Monoclinic LiZn2O3 from first principles

LiZn2O3 was derived from LiMn2O3 (Cc) by replacing Mn by Zn.

The geometry is from PBEsol (420 eV cutoff) under symmetry constraints. Values from the machine-learned potential MACE-MPA-0 follow a separate relaxation.

Computing times, on virtual CPUs of a shared Intel Xeon (Granite Rapids) server
Method | k-points | One run
PBEsol | 8×8×4 | 79 s on 4 CPUs
r2SCAN | 8×8×4 | 3.6 min on 2 CPUs
HSE06 | 4×4×2 | 3.7 min on 4 CPUs
MACE-MPA-0 | n/a | under 1 s on 1 CPU
One run is the wall time to compute the 24-atom cell from scratch, at fixed geometry with those k-points, plus any analysis of its bands, orbitals and charges, which differs between methods.

The density of states is a broadened average over interpolated bands, and can be 20% or more from the value at the Fermi level itself. The orbitals' densities at the program's own Fermi level add up to more than the PBEsol density of states. Two such values in three are over 10% too low, and some by half.

data_LiZn2O3
_symmetry_space_group_name_H-M 'C2/c'
_symmetry_Int_Tables_number 15
_cell_length_a 5.132
_cell_length_b 8.855
_cell_length_c 9.762
_cell_angle_alpha 90
_cell_angle_beta 99.76
_cell_angle_gamma 90
loop_
_atom_site_label
_atom_site_fract_x
_atom_site_fract_y
_atom_site_fract_z
Li1 0 0.5829 0.25
Li2 0 0.2487 0.25
O1 0.1205 0.0789 0.1241
O2 0.1198 0.2454 0.6218
O3 0.1311 0.4163 0.1208
Zn1 0.25 0.25 0
Zn2 0.2466 0.5845 0.0003
Zn3 0 0.0828 0.75

At 0 K, MACE-MPA-0 finds no imaginary vibration at the zone centre.

Property | PBEsol | MACE-MPA-0
Formation energy (eV/atom) | −1.367 | n/a
Volume per atom (Å³) | 9.11 | 9.60
Bulk modulus (GPa) | n/a | 118
Density of states within 0.4 eV of E_F (states/eV per atom) | 0.58 | n/a

It has no band gap in PBEsol, and the states at the Fermi level are mainly O p.